Relaxed structures: Al2BPAs2

Hydrostatic pressure was applied to Al2BPAs2. The atoms and the lattice relaxed at each pressure.

Al2BPAs2 (P3m1), relaxed in r2SCAN (VASP):
{"group": "P3m1", "cell": {"a": 3.758, "c": 9.384}, "sites": [["Al", "1a", 0, 0, 0.0179], ["Al", "1c", "2/3", "1/3", 0.6572], ["As", "1b", "1/3", "2/3", 0.5554], ["As", "1c", "2/3", "1/3", 0.9158], ["B", "1b", "1/3", "2/3", 0.3341], ["P", "1a", 0, 0, 0.2697]]}

Al2BPAs2 (P3m1), relaxed in SCAN+rVV10 (VASP):
{"group": "P3m1", "cell": {"a": 3.745, "c": 9.366}, "sites": [["Al", "1a", 0, 0, 0.0184], ["Al", "1c", "2/3", "1/3", 0.6568], ["As", "1b", "1/3", "2/3", 0.5549], ["As", "1c", "2/3", "1/3", 0.9154], ["B", "1b", "1/3", "2/3", 0.334], ["P", "1a", 0, 0, 0.2705]]}

Al2BPAs2 (P3m1), at 3 GPa, relaxed in r2SCAN (VASP):
{"group": "P3m1", "cell": {"a": 3.712, "c": 9.314}, "sites": [["Al", "1a", 0, 0, 0.0188], ["Al", "1c", "2/3", "1/3", 0.6578], ["As", "1b", "1/3", "2/3", 0.5547], ["As", "1c", "2/3", "1/3", 0.9154], ["B", "1b", "1/3", "2/3", 0.3332], ["P", "1a", 0, 0, 0.2701]]}

Al2BPAs2 (P3m1), at 3 GPa, relaxed in PBEsol (VASP):
{"group": "P3m1", "cell": {"a": 3.693, "c": 9.344}, "sites": [["Al", "1a", 0, 0, 0.0207], ["Al", "1c", "2/3", "1/3", 0.6582], ["As", "1b", "1/3", "2/3", 0.5525], ["As", "1c", "2/3", "1/3", 0.9149], ["B", "1b", "1/3", "2/3", 0.3321], ["P", "1a", 0, 0, 0.2715]]}

Al2BPAs2 (P3m1), at 3 GPa, relaxed in SCAN+rVV10 (VASP):
{"group": "P3m1", "cell": {"a": 3.699, "c": 9.299}, "sites": [["Al", "1a", 0, 0, 0.0192], ["Al", "1c", "2/3", "1/3", 0.6576], ["As", "1b", "1/3", "2/3", 0.5542], ["As", "1c", "2/3", "1/3", 0.9151], ["B", "1b", "1/3", "2/3", 0.3332], ["P", "1a", 0, 0, 0.2707]]}

Al2BPAs2 (P3m1), at 6 GPa, relaxed in r2SCAN (VASP):
{"group": "P3m1", "cell": {"a": 3.671, "c": 9.254}, "sites": [["Al", "1a", 0, 0, 0.0196], ["Al", "1c", "2/3", "1/3", 0.6585], ["As", "1b", "1/3", "2/3", 0.554], ["As", "1c", "2/3", "1/3", 0.915], ["B", "1b", "1/3", "2/3", 0.3324], ["P", "1a", 0, 0, 0.2704]]}

Al2BPAs2 (P3m1), at 6 GPa, relaxed in PBEsol (VASP):
{"group": "P3m1", "cell": {"a": 3.65, "c": 9.285}, "sites": [["Al", "1a", 0, 0, 0.0218], ["Al", "1c", "2/3", "1/3", 0.6589], ["As", "1b", "1/3", "2/3", 0.5518], ["As", "1c", "2/3", "1/3", 0.9145], ["B", "1b", "1/3", "2/3", 0.3313], ["P", "1a", 0, 0, 0.2718]]}

Al2BPAs2 (P3m1), at 6 GPa, relaxed in SCAN+rVV10 (VASP):
{"group": "P3m1", "cell": {"a": 3.659, "c": 9.243}, "sites": [["Al", "1a", 0, 0, 0.02], ["Al", "1c", "2/3", "1/3", 0.6582], ["As", "1b", "1/3", "2/3", 0.5535], ["As", "1c", "2/3", "1/3", 0.9147], ["B", "1b", "1/3", "2/3", 0.3325], ["P", "1a", 0, 0, 0.271]]}

Al2BPAs2 (P3m1), at 9 GPa, relaxed in r2SCAN (VASP):
{"group": "P3m1", "cell": {"a": 3.634, "c": 9.202}, "sites": [["Al", "1a", 0, 0, 0.0205], ["Al", "1c", "2/3", "1/3", 0.659], ["As", "1b", "1/3", "2/3", 0.5533], ["As", "1c", "2/3", "1/3", 0.9147], ["B", "1b", "1/3", "2/3", 0.3317], ["P", "1a", 0, 0, 0.2707]]}

Al2BPAs2 (P3m1), at 9 GPa, relaxed in PBEsol (VASP):
{"group": "P3m1", "cell": {"a": 3.611, "c": 9.234}, "sites": [["Al", "1a", 0, 0, 0.0227], ["Al", "1c", "2/3", "1/3", 0.6595], ["As", "1b", "1/3", "2/3", 0.551], ["As", "1c", "2/3", "1/3", 0.9141], ["B", "1b", "1/3", "2/3", 0.3305], ["P", "1a", 0, 0, 0.2722]]}

Al2BPAs2 (P3m1), at 9 GPa, relaxed in SCAN+rVV10 (VASP):
{"group": "P3m1", "cell": {"a": 3.622, "c": 9.192}, "sites": [["Al", "1a", 0, 0, 0.0208], ["Al", "1c", "2/3", "1/3", 0.6589], ["As", "1b", "1/3", "2/3", 0.5528], ["As", "1c", "2/3", "1/3", 0.9144], ["B", "1b", "1/3", "2/3", 0.3318], ["P", "1a", 0, 0, 0.2712]]}

Al2BPAs2 (P3m1), at 12 GPa, relaxed in r2SCAN (VASP):
{"group": "P3m1", "cell": {"a": 3.6, "c": 9.156}, "sites": [["Al", "1a", 0, 0, 0.0214], ["Al", "1c", "2/3", "1/3", 0.6595], ["As", "1b", "1/3", "2/3", 0.5526], ["As", "1c", "2/3", "1/3", 0.9144], ["B", "1b", "1/3", "2/3", 0.331], ["P", "1a", 0, 0, 0.271]]}

Al2BPAs2 (P3m1), at 12 GPa, relaxed in PBEsol (VASP):
{"group": "P3m1", "cell": {"a": 3.575, "c": 9.192}, "sites": [["Al", "1a", 0, 0, 0.0237], ["Al", "1c", "2/3", "1/3", 0.6601], ["As", "1b", "1/3", "2/3", 0.5502], ["As", "1c", "2/3", "1/3", 0.9137], ["B", "1b", "1/3", "2/3", 0.3298], ["P", "1a", 0, 0, 0.2725]]}

Al2BPAs2 (P3m1), at 12 GPa, relaxed in SCAN+rVV10 (VASP):
{"group": "P3m1", "cell": {"a": 3.589, "c": 9.147}, "sites": [["Al", "1a", 0, 0, 0.0217], ["Al", "1c", "2/3", "1/3", 0.6594], ["As", "1b", "1/3", "2/3", 0.5522], ["As", "1c", "2/3", "1/3", 0.9141], ["B", "1b", "1/3", "2/3", 0.3311], ["P", "1a", 0, 0, 0.2716]]}
